Relaxed structures: In4Ga11GeP4Sb12

A second Ge atom was put on Ga sites at different distances from the first, in Ge-doped InGa3PSb3. All runs used one cell of 32 atoms, in which the atoms and the lattice relaxed.

In4Ga11GeP4Sb12 (Cm), relaxed in r2SCAN:
{"group": "Cm", "cell": {"a": 12.204, "b": 17.157, "c": 10.526, "beta": 125.03}, "sites": [["Ga", "2a", 0.2364, 0, 0.4865], ["Ga", "4b", 0.131, 0.3675, 0.7492], ["Ga", "4b", 0.1353, 0.1325, 0.753], ["Ga", "4b", 0.3784, 0.1189, 0.2487], ["Ga", "4b", 0.3818, 0.3826, 0.249], ["Ga", "4b", 0.4865, 0.2501, 0.9862], ["Ge", "2a", 0.2366, 0.5, 0.4839], ["In", "2a", 0.0012, 0, 0.0136], ["In", "2a", 0.498, 0, 0.0122], ["In", "4b", 0.2481, 0.2507, 0.5131], ["P", "2a", 0.0009, 0, 0.2594], ["P", "2a", 0.4923, 0, 0.2545], ["P", "4b", 0.2517, 0.2507, 0.7607], ["Sb", "2a", 0.2411, 0, 0.7406], ["Sb", "2a", 0.2424, 0.5, 0.7425], ["Sb", "4b", 0.1286, 0.1296, 0.9991], ["Sb", "4b", 0.1298, 0.3713, 0.0002], ["Sb", "4b", 0.379, 0.1216, 0.5002], ["Sb", "4b", 0.3841, 0.3781, 0.5027], ["Sb", "4b", 0.4912, 0.2498, 0.2411]]}

In4Ga11GeP4Sb12 (Cm), relaxed in PBEsol:
{"group": "Cm", "cell": {"a": 12.149, "b": 17.093, "c": 10.484, "beta": 125.06}, "sites": [["Ga", "2a", 0.2359, 0, 0.486], ["Ga", "4b", 0.131, 0.3671, 0.749], ["Ga", "4b", 0.1352, 0.1325, 0.753], ["Ga", "4b", 0.3793, 0.1187, 0.2492], ["Ga", "4b", 0.3817, 0.3829, 0.2486], ["Ga", "4b", 0.486, 0.2501, 0.9859], ["Ge", "2a", 0.2365, 0.5, 0.4843], ["In", "2a", 0.0014, 0, 0.0137], ["In", "2a", 0.4984, 0, 0.0126], ["In", "4b", 0.248, 0.2506, 0.5132], ["P", "2a", 0.0008, 0, 0.259], ["P", "2a", 0.4943, 0, 0.2559], ["P", "4b", 0.2514, 0.2505, 0.7604], ["Sb", "2a", 0.2411, 0, 0.7407], ["Sb", "2a", 0.242, 0.5, 0.7429], ["Sb", "4b", 0.1289, 0.1297, 0.9996], ["Sb", "4b", 0.1297, 0.3712, 0], ["Sb", "4b", 0.379, 0.1215, 0.5002], ["Sb", "4b", 0.3836, 0.3781, 0.5022], ["Sb", "4b", 0.4911, 0.25, 0.2411]]}

In2Ga5GeP2Sb6 (P1), close pair, relaxed in r2SCAN:
32
Lattice="-0.1799 -10.0909 -3.4649 8.6435 5.2013 -3.4647 8.4969 -4.909 3.5194" pbc="T T T"
Sb 8.495 -2.311 -6.003
Ga 6.586 1.298 -3.456
Ga 4.178 -9.789 -3.414
Ga 6.144 -6.377 -3.412
Ga 2.117 -6.323 -3.37
Ga 10.721 -6.201 -3.394
Ga 14.748 -6.104 -3.391
Ga 12.674 -9.721 -3.347
Ge 8.35 -2.311 -3.325
Ge 10.594 1.57 -3.332
P 8.639 0.121 -2.785
P 4.136 -7.492 -2.667
Sb 2.149 -11.195 -2.558
Sb 8.466 -7.377 -2.576
P 12.739 -7.349 -2.647
Sb 6.353 -3.917 -2.56
Sb 4.327 0.167 -2.588
Sb 6.427 3.817 -2.586
Sb 10.603 -11.225 -2.504
Sb 2.015 -3.762 -2.544
Sb 10.52 -3.674 -2.536
In 8.597 0.134 -0.186
In 4.065 -7.449 -0.087
In 12.744 -7.343 -0.062
Ga 8.423 -7.282 0.076
Ga 6.493 -3.747 0.068
Ga 10.521 -3.68 0.116
P 8.496 -4.92 0.818
Sb 6.324 -8.752 0.892
Sb 4.206 -4.84 0.93
Sb 6.388 -1.204 0.886
In 8.491 -4.924 3.403

In2Ga5GeP2Sb6 (P1), close pair, relaxed in PBEsol:
32
Lattice="-0.1714 -10.0416 -3.4528 8.6091 5.1692 -3.4525 8.4689 -4.8906 3.5038" pbc="T T T"
Sb 8.468 -2.303 -5.992
Ga 4.172 -9.74 -3.405
Ga 6.127 -6.351 -3.404
Ga 2.117 -6.294 -3.36
Ga 10.688 -6.184 -3.382
Ga 14.693 -6.086 -3.378
Ga 6.56 1.284 -3.446
Ga 12.634 -9.677 -3.336
Ge 8.334 -2.3 -3.323
Ge 10.551 1.538 -3.326
P 8.599 0.109 -2.77
P 4.127 -7.455 -2.654
Sb 2.15 -11.151 -2.55
Sb 8.439 -7.345 -2.568
P 12.698 -7.322 -2.635
Sb 6.341 -3.894 -2.551
Sb 4.307 0.168 -2.581
Sb 6.397 3.792 -2.581
Sb 10.576 -11.178 -2.5
Sb 2.009 -3.747 -2.541
Sb 10.489 -3.666 -2.528
In 8.564 0.126 -0.182
In 4.057 -7.414 -0.087
In 12.704 -7.313 -0.062
Ga 8.396 -7.247 0.075
Ga 6.479 -3.73 0.07
Ga 10.478 -3.669 0.117
P 8.47 -4.902 0.818
Sb 6.309 -8.713 0.883
Sb 4.2 -4.818 0.925
Sb 6.361 -1.202 0.884
In 8.464 -4.911 3.391

In2Ga5GeP2Sb6 (Cm), middle pair, relaxed in r2SCAN:
{"group": "Cm", "cell": {"a": 11.999, "b": 17.609, "c": 10.436, "beta": 125.07}, "sites": [["Ga", "2a", 0.2504, 0.5, 0.4877], ["Ga", "2a", 0.2567, 0, 0.4884], ["Ga", "4b", 0.0008, 0.2477, 0.9901], ["Ga", "4b", 0.1216, 0.1263, 0.7524], ["Ga", "4b", 0.3669, 0.1166, 0.2485], ["Ga", "4b", 0.3688, 0.3824, 0.2525], ["Ge", "4b", 0.1035, 0.3588, 0.7489], ["In", "2a", 0.0037, 0, 0.0069], ["In", "2a", 0.0168, 0.5, 0.0045], ["In", "4b", 0.2608, 0.252, 0.5141], ["P", "2a", 0.2546, 0, 0.2531], ["P", "2a", 0.2605, 0.5, 0.2595], ["P", "4b", 0.0081, 0.2369, 0.7619], ["Sb", "2a", 0.0008, 0, 0.7411], ["Sb", "2a", 0.0148, 0.5, 0.7357], ["Sb", "4b", 0.1199, 0.3805, 0.5028], ["Sb", "4b", 0.1257, 0.1198, 0.5009], ["Sb", "4b", 0.2534, 0.2493, 0.2435], ["Sb", "4b", 0.365, 0.37, 0.9963], ["Sb", "4b", 0.3766, 0.128, 0.9998]]}

In2Ga5GeP2Sb6 (Cm), middle pair, relaxed in PBEsol:
{"group": "Cm", "cell": {"a": 11.947, "b": 17.529, "c": 10.392, "beta": 125.08}, "sites": [["Ga", "2a", 0.2313, 0, 0.488], ["Ga", "2a", 0.2366, 0.5, 0.4871], ["Ga", "4b", 0.1307, 0.3735, 0.7528], ["Ga", "4b", 0.382, 0.3839, 0.2486], ["Ga", "4b", 0.3841, 0.1172, 0.2528], ["Ga", "4b", 0.4894, 0.2521, 0.9907], ["Ge", "4b", 0.1458, 0.1417, 0.749], ["In", "2a", 0.0034, 0, 0.0058], ["In", "2a", 0.4864, 0, 0.0032], ["In", "4b", 0.2534, 0.2522, 0.5136], ["P", "2a", 0.4988, 0.5, 0.252], ["P", "2a", 0.4988, 0, 0.2589], ["P", "4b", 0.2544, 0.2632, 0.7617], ["Sb", "2a", 0.2192, 0, 0.7347], ["Sb", "2a", 0.2398, 0.5, 0.7409], ["Sb", "4b", 0.1233, 0.3721, 0.0006], ["Sb", "4b", 0.1317, 0.1302, 0.9966], ["Sb", "4b", 0.375, 0.1197, 0.5011], ["Sb", "4b", 0.3836, 0.381, 0.5034], ["Sb", "4b", 0.4895, 0.2507, 0.2438]]}

In2Ga5GeP2Sb6 (P1), far pair, relaxed in r2SCAN:
32
Lattice="0.0081 -10.1041 -3.5027 8.563 5.044 -3.4996 8.5654 -5.0547 3.4903" pbc="T T T"
Ga 4.296 -9.963 -3.455
Ga 6.285 -6.432 -3.453
Ga 10.834 -6.391 -3.479
Ga 14.873 -6.341 -3.468
Ga 6.547 1.188 -3.473
Ga 10.587 1.239 -3.461
Ge 12.863 -9.965 -3.414
Ga 2.282 -6.389 -3.445
Ge 8.576 -2.385 -3.408
P 4.276 -7.607 -2.716
P 12.855 -7.5 -2.741
P 8.568 0.08 -2.734
Sb 8.577 -7.493 -2.602
Sb 17.124 -7.507 -2.608
Sb 6.482 -3.902 -2.607
Sb 10.637 -3.902 -2.604
Sb 2.095 -3.845 -2.611
Sb 4.29 0.086 -2.596
Sb 12.838 0.073 -2.602
Sb 6.35 3.677 -2.598
In 12.868 -7.55 -0.153
In 4.266 -7.574 -0.13
In 8.581 0.03 -0.147
Ga 8.575 -7.439 0.042
Ga 10.564 -3.908 0.044
Ga 6.56 -3.864 0.051
P 8.555 -5.083 0.78
Sb 6.504 -8.87 0.882
Sb 10.761 -1.378 0.89
Sb 2.217 -1.29 0.888
Sb 6.373 -1.32 0.886
In 8.545 -5.049 3.367

In2Ga5GeP2Sb6 (P1), far pair, relaxed in PBEsol:
32
Lattice="0.0098 -10.0525 -3.4884 8.5258 5.0168 -3.4855 8.5305 -5.0306 3.477" pbc="T T T"
Ga 10.79 -6.367 -3.466
Ga 14.807 -6.316 -3.454
Ga 6.519 1.174 -3.46
Ga 4.28 -9.906 -3.439
Ge 12.813 -9.909 -3.406
Ga 2.28 -6.354 -3.429
Ga 6.256 -6.398 -3.436
Ge 8.543 -2.367 -3.4
Ga 10.537 1.226 -3.448
P 4.26 -7.567 -2.699
P 12.802 -7.48 -2.727
P 8.532 0.061 -2.722
Sb 8.539 -7.454 -2.593
Sb 6.461 -3.879 -2.595
Sb 10.589 -3.886 -2.592
Sb 2.083 -3.825 -2.601
Sb 6.319 3.655 -2.586
In 12.816 -7.515 -0.15
In 4.248 -7.537 -0.124
In 8.546 0.026 -0.145
Ga 8.541 -7.395 0.043
Ga 10.517 -3.887 0.046
Ga 6.54 -3.843 0.053
P 8.52 -5.056 0.784
Sb 8.529 -12.484 0.881
Sb 6.48 -8.828 0.877
Sb 4.259 -4.943 0.887
Sb 12.8 -4.943 0.89
Sb 10.721 -1.368 0.888
Sb 2.21 -1.286 0.882
Sb 6.343 -1.314 0.881
In 8.508 -5.026 3.358
